Relaxed structures: LaNi5

In LaNi5, every Ni atom was replaced by Co, Cu, Pd or Pt. Each began in the structure of LaNi5, and the atoms and the lattice relaxed within its symmetry.

LaPd5 (P6/mmm), held on the lattice of LaNi5, relaxed in PBEsol (GPAW):
{"group": "P6/mmm", "cell": {"a": 4.922, "c": 3.925}, "sites": [["La", "1a", 0, 0, 0], ["Pd", "2c", "1/3", "2/3", 0], ["Pd", "3g", 0, 0.5, 0.5]]}
